Relaxed structures: AlB5N6

In AlB5N6, a fraction x of the Al atoms was replaced by Sc. Every composition used one cell of 24 atoms with 2 of these sites, and the atoms and the lattice relaxed.

ScB5N6 (Amm2), relaxed in PBE+D3(BJ) (VASP):
{"group": "Amm2", "cell": {"a": 6.085, "b": 8.01, "c": 4.625}, "sites": [["B", "2b", 0.5, 0, 0.6656], ["B", "4d", 0, 0.1667, 0.5001], ["B", "4e", 0.5, 0.1672, 0.1671], ["N", "2a", 0, 0, 0.5781], ["N", "2b", 0.5, 0, 0.331], ["N", "4d", 0, 0.211, 0.2111], ["N", "4e", 0.5, 0.1655, 0.8344], ["Sc", "2a", 0, 0, 0.0001]]}
